Crystal record: KNaLiLaI6 (R3)

KNaLiLaI6 was built from KNa2LaI6 (R3) by replacing 50% of the Na by Li in an ordered pattern.

The geometry is from PBEsol (VASP, 520 eV cutoff) under symmetry constraints. Single-point runs followed with the hybrid HSE06 (Quantum ESPRESSO). Values from the machine-learned potential MACE-MPA-0 follow a separate relaxation.

Computing times, on virtual CPUs of a shared Intel Xeon server
Method | k-points | One run
PBEsol (VASP) | 4×4×4 | not given
r2SCAN (GPAW) | 4×4×4 | 15 min on 8 CPUs
HSE06 (Quantum ESPRESSO) | 2×2×2 | not given
B1WC (VASP) | 2×2×2 | not given
MACE-MPA-0 | n/a | under 1 s on 1 CPU
One run is the wall time to compute the 10-atom cell from scratch, at fixed geometry with those k-points, plus any analysis of its bands, orbitals and charges, which differs between methods. Semilocal runs correct the energies, forces and stresses of B1WC (VASP) for a coarse k-mesh, and a single run's time leaves them out.

Spin-orbit coupling is left out of the properties listed below, though the crystal holds I. The formation energy's elemental references include the I2 molecule.

The crystal is trigonal (R3). Its primitive cell in extended XYZ format, in Å:
10
Lattice="3.9623 2.2876 7.3228 -3.9623 2.2876 7.3228 0 -4.5753 7.3228" pbc="T T T"
Li 0 0 17.759
Na 0 0 6.545
K 0 0 0.129
I -1.263 2.458 12.222
I 2.76 -0.135 12.222
I -1.497 -2.323 12.222
I 1.598 -1.835 8.711
I -2.388 -0.467 8.711
I 0.79 2.302 8.711
La 0 0 10.715

Property | PBEsol | HSE06 | MACE-MPA-0
Band gap (eV) | 3.27 | 4.66 | n/a
Formation energy (eV/atom) | −1.551 | n/a | −1.545
Volume per atom (Å³) | 39.83 | n/a | 42.92
Bulk modulus (GPa) | 14 | n/a | 13
Shear modulus (GPa) | 5 | n/a | 5
Debye temperature from elasticity (K) | 105 | n/a | 109

In PBEsol the gap is direct; the valence edge is mainly I p; the conduction edge is mainly La f. Local-orbital BLYP+D3(BJ) in the program SIESTA disagrees on the formation energy, giving −1.960 eV/atom.

At 0 K, PBEsol finds no imaginary vibration at the zone centre.